Computed properties of AuNdO2 (R-3m)

AuNdO2 was derived from GdLaO2 (R-3m) by replacing La by Nd, then replacing Gd by Au.

PBEsol: plane-wave DFT (VASP), gave the structure
PBEsol+SOC: plane-wave DFT (VASP), at the PBEsol geometry
SevenNet-0: machine-learned potential, relaxed for itself

Computing times, on virtual CPUs of a shared Intel Xeon server
Method | k-points | One run
PBEsol (VASP) | 12×12×12 | 8.4 min on 12 CPUs
PBEsol+SOC (VASP) | 12×12×12 | 4.8 min on 8 CPUs
rMS-RPBEl (VASP) | 12×12×12 | 11 min on 2 CPUs
HSE06 (VASP) | 7×7×7 | 3.2 h on 16 CPUs
SevenNet-0 | n/a | under 1 s on 1 CPU
One run is the wall time to compute the 4-atom cell from scratch, at fixed geometry with those k-points, plus any analysis of its bands, orbitals and charges, which differs between methods.

A machine-learned potential finds that this structure, once disturbed, distorts and gains at least 468 meV per atom. PBEsol often misses the gap of magnetic compounds like this one. PBEsol: Without U the 4f levels lie too near the Fermi level. PBEsol+SOC: Without U the 4f levels lie too near the Fermi level; the spins' axis needn't be the easy one; such a functional's orbital moments tend to be too small, by 30 to 50% in metallic Fe and Co and several times over in CoO; the orbital moments and any gap depend on which of an open shell's states the run finds, which needn't be the lowest. The density of states is a broadened average over interpolated bands, and can be 20% or more from the value at the Fermi level itself. The spins were started parallel, and another order may lie lower.

Formation energy (eV/atom): PBEsol gives −1.756, SevenNet-0 gives −1.701
Spin moment per atom (μB): PBEsol gives 0.72, PBEsol+SOC gives 0.71
Volume per atom (Å³): PBEsol gives 14.63, SevenNet-0 gives 15.53
Density of states at E_F (states/eV per atom): PBEsol gives 1.21, PBEsol+SOC gives 1.40

It has no band gap in PBEsol, and the states at the Fermi level are mainly Nd f.

At 0 K, SevenNet-0 finds it unstable against strain.

data_AuNdO2
_symmetry_space_group_name_H-M 'R-3m'
_symmetry_Int_Tables_number 166
_cell_length_a 3.626
_cell_length_b 3.626
_cell_length_c 15.422
_cell_angle_alpha 90
_cell_angle_beta 90
_cell_angle_gamma 120
loop_
_atom_site_label
_atom_site_fract_x
_atom_site_fract_y
_atom_site_fract_z
O1 0 0 0.2663
Nd1 0 0 0
Au1 0 0 0.5